Relaxed structures: Co3ZnC

The amount of Cd in Co3ZnC was varied, by putting it in place of one Zn atom in cells of 40 and 20 atoms. In each cell the atoms and the lattice relaxed.

Co3ZnC (Pm-3m), spin-polarized, relaxed in PBEsol (our DFT code):
{"group": "Pm-3m", "cell": {"a": 3.684}, "sites": [["C", "1b", 0.5, 0.5, 0.5], ["Co", "3c", 0, 0.5, 0.5], ["Zn", "1a", 0, 0, 0]]}

Co3ZnC (Pm-3m), spin-polarized, relaxed in SOGGA (VASP):
{"group": "Pm-3m", "cell": {"a": 3.675}, "sites": [["C", "1b", 0.5, 0.5, 0.5], ["Co", "3c", 0, 0.5, 0.5], ["Zn", "1a", 0, 0, 0]]}

Cd substituting for Zn in Co3ZnC (Pm-3m), 12.5% Cd, spin-polarized, relaxed in PBEsol (our DFT code):
{"group": "Pm-3m", "cell": {"a": 7.39}, "sites": [["C", "8g", 0.2498, 0.2498, 0.2498], ["Cd", "1a", 0, 0, 0], ["Co", "12i", 0, 0.2561, 0.2561], ["Co", "12j", 0.2512, 0.2512, 0.5], ["Zn", "1b", 0.5, 0.5, 0.5], ["Zn", "3c", 0, 0.5, 0.5], ["Zn", "3d", 0, 0, 0.5]]}

Cd substituting for Zn in Co3ZnC (Pm-3m), 12.5% Cd, spin-polarized, relaxed in SOGGA (VASP):
{"group": "Pm-3m", "cell": {"a": 7.373}, "sites": [["C", "8g", 0.2498, 0.2498, 0.2498], ["Cd", "1a", 0, 0, 0], ["Co", "12i", 0, 0.2562, 0.2562], ["Co", "12j", 0.2513, 0.2513, 0.5], ["Zn", "1b", 0.5, 0.5, 0.5], ["Zn", "3c", 0, 0.5, 0.5], ["Zn", "3d", 0, 0, 0.5]]}

Cd substituting for Zn in Co3ZnC (Pm-3m), 25% Cd, spin-polarized, relaxed in PBEsol (our DFT code):
{"group": "Im-3m", "cell": {"a": 7.414}, "sites": [["C", "8c", 0.25, 0.25, 0.25], ["Cd", "2a", 0, 0, 0], ["Co", "24h", 0, 0.2549, 0.2549], ["Zn", "6b", 0, 0, 0.5]]}

Cd substituting for Zn in Co3ZnC (Pm-3m), 25% Cd, spin-polarized, relaxed in SOGGA (VASP):
{"group": "Im-3m", "cell": {"a": 7.397}, "sites": [["C", "8c", 0.25, 0.25, 0.25], ["Cd", "2a", 0, 0, 0], ["Co", "24h", 0, 0.2549, 0.2549], ["Zn", "6b", 0, 0, 0.5]]}
